Relaxed structures: CdSnSb2

Biaxial strain was applied to CdSnSb2 in the (001) plane. Positive strain is tensile. The atoms and the rest of the lattice relaxed, so that the only stress is the imposed one.

CdSnSb2 (I-42d), relaxed in PBE+D3(BJ) (VASP):
{"group": "I-42d", "cell": {"a": 6.546, "c": 12.921}, "sites": [["Cd", "4a", 0, 0, 0], ["Sb", "8d", 0.2466, 0.75, 0.125], ["Sn", "4b", 0, 0, 0.5]]}

CdSnSb2 (I-42d), relaxed in optB88-vdW (CP2K):
{"group": "I-42d", "cell": {"a": 6.683, "c": 13.203}, "sites": [["Cd", "4a", 0, 0, 0], ["Sb", "8d", 0.2474, 0.75, 0.125], ["Sn", "4b", 0, 0, 0.5]]}

CdSnSb2 (I-42d), -1.5% biaxial strain in the (001) plane, relaxed in r2SCAN (VASP):
{"group": "I-42d", "cell": {"a": 6.472, "c": 13.2}, "sites": [["Cd", "4a", 0, 0, 0], ["Sb", "8d", 0.2474, 0.75, 0.125], ["Sn", "4b", 0, 0, 0.5]]}

CdSnSb2 (I-42d), -1.5% biaxial strain in the (001) plane, relaxed in PBEsol (GPAW):
{"group": "I-42d", "cell": {"a": 6.399, "c": 13.098}, "sites": [["Cd", "4a", 0, 0, 0], ["Sb", "8d", 0.2445, 0.75, 0.125], ["Sn", "4b", 0, 0, 0.5]]}

CdSnSb2 (I-42d), -1.5% biaxial strain in the (001) plane, relaxed in optB88-vdW (CP2K):
{"group": "I-42d", "cell": {"a": 6.581, "c": 13.445}, "sites": [["Cd", "4a", 0, 0, 0], ["Sb", "8d", 0.2463, 0.75, 0.125], ["Sn", "4b", 0, 0, 0.5]]}

CdSnSb2 (I-42d), -0.75% biaxial strain in the (001) plane, relaxed in r2SCAN (VASP):
{"group": "I-42d", "cell": {"a": 6.521, "c": 13.087}, "sites": [["Cd", "4a", 0, 0, 0], ["Sb", "8d", 0.2479, 0.75, 0.125], ["Sn", "4b", 0, 0, 0.5]]}

CdSnSb2 (I-42d), -0.75% biaxial strain in the (001) plane, relaxed in PBEsol (GPAW):
{"group": "I-42d", "cell": {"a": 6.447, "c": 12.985}, "sites": [["Cd", "4a", 0, 0, 0], ["Sb", "8d", 0.245, 0.75, 0.125], ["Sn", "4b", 0, 0, 0.5]]}

CdSnSb2 (I-42d), -0.75% biaxial strain in the (001) plane, relaxed in optB88-vdW (CP2K):
{"group": "I-42d", "cell": {"a": 6.631, "c": 13.328}, "sites": [["Cd", "4a", 0, 0, 0], ["Sb", "8d", 0.2468, 0.75, 0.125], ["Sn", "4b", 0, 0, 0.5]]}

CdSnSb2 (I-42d), +0.75% biaxial strain in the (001) plane, relaxed in r2SCAN (VASP):
{"group": "I-42d", "cell": {"a": 6.619, "c": 12.863}, "sites": [["Cd", "4a", 0, 0, 0], ["Sb", "8d", 0.2491, 0.75, 0.125], ["Sn", "4b", 0, 0, 0.5]]}

CdSnSb2 (I-42d), +0.75% biaxial strain in the (001) plane, relaxed in PBEsol (GPAW):
{"group": "I-42d", "cell": {"a": 6.545, "c": 12.753}, "sites": [["Cd", "4a", 0, 0, 0], ["Sb", "8d", 0.2461, 0.75, 0.125], ["Sn", "4b", 0, 0, 0.5]]}

CdSnSb2 (I-42d), +0.75% biaxial strain in the (001) plane, relaxed in optB88-vdW (CP2K):
{"group": "I-42d", "cell": {"a": 6.732, "c": 13.097}, "sites": [["Cd", "4a", 0, 0, 0], ["Sb", "8d", 0.2479, 0.75, 0.125], ["Sn", "4b", 0, 0, 0.5]]}

CdSnSb2 (I-42d), +1.5% biaxial strain in the (001) plane, relaxed in r2SCAN (VASP):
{"group": "I-42d", "cell": {"a": 6.669, "c": 12.751}, "sites": [["Cd", "4a", 0, 0, 0], ["Sb", "8d", 0.2496, 0.75, 0.125], ["Sn", "4b", 0, 0, 0.5]]}

CdSnSb2 (I-42d), +1.5% biaxial strain in the (001) plane, relaxed in PBEsol (GPAW):
{"group": "I-42d", "cell": {"a": 6.594, "c": 12.639}, "sites": [["Cd", "4a", 0, 0, 0], ["Sb", "8d", 0.2466, 0.75, 0.125], ["Sn", "4b", 0, 0, 0.5]]}

CdSnSb2 (I-42d), +1.5% biaxial strain in the (001) plane, relaxed in PBE+D3(BJ) (VASP):
{"group": "I-42d", "cell": {"a": 6.641, "c": 12.696}, "sites": [["Cd", "4a", 0, 0, 0], ["Sb", "8d", 0.2477, 0.75, 0.125], ["Sn", "4b", 0, 0, 0.5]]}

CdSnSb2 (I-42d), +1.5% biaxial strain in the (001) plane, relaxed in optB88-vdW (CP2K):
{"group": "I-42d", "cell": {"a": 6.782, "c": 12.982}, "sites": [["Cd", "4a", 0, 0, 0], ["Sb", "8d", 0.2485, 0.75, 0.125], ["Sn", "4b", 0, 0, 0.5]]}

CdSnSb2 (I-42d), +1.5% biaxial strain in the (001) plane, other dimensions held, relaxed in r2SCAN (VASP):
{"group": "I-42d", "cell": {"a": 6.669, "c": 12.972}, "sites": [["Cd", "4a", 0, 0, 0], ["Sb", "8d", 0.2497, 0.75, 0.125], ["Sn", "4b", 0, 0, 0.5]]}

CdSnSb2 (I-42d), +1.5% biaxial strain in the (001) plane, other dimensions held, relaxed in PBEsol (GPAW):
{"group": "I-42d", "cell": {"a": 6.594, "c": 12.866}, "sites": [["Cd", "4a", 0, 0, 0], ["Sb", "8d", 0.2466, 0.75, 0.125], ["Sn", "4b", 0, 0, 0.5]]}

CdSnSb2 (I-42d), +1.5% biaxial strain in the (001) plane, other dimensions held, relaxed in optB88-vdW (CP2K):
{"group": "I-42d", "cell": {"a": 6.782, "c": 13.21}, "sites": [["Cd", "4a", 0, 0, 0], ["Sb", "8d", 0.2483, 0.75, 0.125], ["Sn", "4b", 0, 0, 0.5]]}
